Tetragonal Ba2In7Sn from first principles

This crystal was modelled from Ba2Ga7Sn (P-4m2) by replacing Ga by In.

How was it computed?
VASP relaxed the cell in r2SCAN, with PBE PAW potentials (In_d, Sn_d, Ba_sv_GW), a 520 eV cutoff, Gaussian smearing of 0.1 eV. A copy was also relaxed with PBEsol (GPAW), the machine-learned potential PET-OMat-S and optPBE-vdW (VASP).

Computing times, on virtual CPUs of a shared Intel Xeon server
Method | k-points | One run
r2SCAN (VASP) | 7×7×3 | not given
r2SCAN (GPAW) | 7×7×3 | 9.9 min on 8 CPUs
PBEsol (GPAW) | 7×7×3 | 1.7 min on 4 CPUs
optPBE-vdW (VASP) | 7×7×3 | not given
PET-OMat-S | n/a | under 1 s on 1 CPU
One run is the wall time to compute the 10-atom cell from scratch, at fixed geometry with those k-points, plus any analysis of its bands, orbitals and charges, which differs between methods.

optPBE-vdW is a nonlocal van der Waals functional whose exchange was fitted to molecular dimers. The density of states is a broadened average over interpolated bands, and can be 20% or more from the value at the Fermi level itself.

What does the calculation predict?
Formation energy (eV/atom): r2SCAN gives −0.493, PBEsol gives −0.406, PET-OMat-S gives −0.374, optPBE-vdW gives −0.371
Volume per atom (Å³): r2SCAN gives 30.65, PBEsol gives 29.40, PET-OMat-S gives 31.65, optPBE-vdW gives 31.98
Bulk modulus (GPa): PET-OMat-S gives 34
Density of states at E_F (states/eV per atom): r2SCAN gives 0.26, PBEsol gives 0.29, optPBE-vdW gives 0.33

It has no band gap in r2SCAN.

What is known of its stability?
At 0 K, PET-OMat-S finds no imaginary vibration in a supercell of 40 atoms.

Where are the atoms?
The crystal is tetragonal (P-4m2). Its primitive cell in fractional coordinates:
a, b, c = 5.081, 5.081, 11.87 Å; α, β, γ = 90°, 90°, 90°
In 0 0 0
In 0.5 0.5 0
In 0.5 0.5 0.5
In 0 0.5 0.6312
In 0.5 0 0.3688
In 0 0.5 0.8697
In 0.5 0 0.1303
Sn 0 0 0.5
Ba 0 0.5 0.2496
Ba 0.5 0 0.7504